Relaxed structures: InGa2Sb3

In InGa2Sb3, every Ga atom was replaced by B, Al or Au. Each began in the structure of InGa2Sb3, and the atoms and the lattice relaxed within its symmetry.

InAu2Sb3 (Imm2), held on the lattice of InGa2Sb3, relaxed in PBE (GPAW):
{"group": "Imm2", "cell": {"a": 4.485, "b": 13.448, "c": 6.343}, "sites": [["Au", "4d", 0, 0.3369, 0.0094], ["In", "2a", 0, 0, 0.9842], ["Sb", "2b", 0, 0.5, 0.7689], ["Sb", "4d", 0, 0.1815, 0.739]]}
